Computed properties of Si3C2Ge (C2221)

The starting structure is that of SiC (F-43m), with 1/3 of the C replaced by Ge in one ordered arrangement.

We optimised the atoms and lattice with plane-wave PBEsol in GPAW, keeping the symmetry. We then ran the hybrid HSE03 (VASP) and PW91 (VASP) on the result. For comparison we relaxed it with the machine-learned potential PET-OMat-S.

Computing times, on virtual CPUs of a shared server
Method | k-points | One run
PBEsol (GPAW) | 6×6×6 | 67 s on 8 CPUs
PW91 (VASP) | 6×6×6 | not given
HSE03 (VASP) | 3×3×3 | not given
PET-OMat-S | n/a | under 1 s on 1 CPU
One run is the wall time to compute the 12-atom cell from scratch, at fixed geometry with those k-points, plus any analysis of its bands, orbitals and charges, which differs between methods.

The formation energy's elemental references include diamond-cubic C.

The crystal is orthorhombic (C2221). Its primitive cell in extended XYZ format, in Å:
12
Lattice="2.397 -7.0098 0 2.397 7.0098 0 0 0 4.7549" pbc="T T T"
C 2.397 -5.755 3.566
C 2.397 -3.567 1.189
C 2.397 3.567 3.566
C 2.397 5.755 1.189
Si 3.706 -2.488 2.188
Si 1.088 -2.488 0.19
Si 0.862 0 2.377
Si 3.932 0 0
Si 3.706 2.488 2.567
Si 1.088 2.488 4.565
Ge 2.397 1.222 1.189
Ge 2.397 -1.222 3.566

Property | Method and value
Band gap (eV) | PBEsol gives 0.23, HSE03 gives 0.79, PW91 gives 0.33
Formation energy (eV/atom) | PBEsol gives 0.167, PET-OMat-S gives 0.159
Volume per atom (Å³) | PBEsol gives 13.32, PET-OMat-S gives 13.51
Bulk modulus (GPa) | PET-OMat-S gives 145
Harmonic-mean electron mass (m_e) | PW91 gives 0.235
Harmonic-mean hole mass (m_e) | PW91 gives 0.38

The PBEsol gap is so narrow that the bands may be crossed or inverted.

At 0 K, PET-OMat-S finds no imaginary vibration in a supercell of 24 atoms. In PBEsol it is unstable against its elements.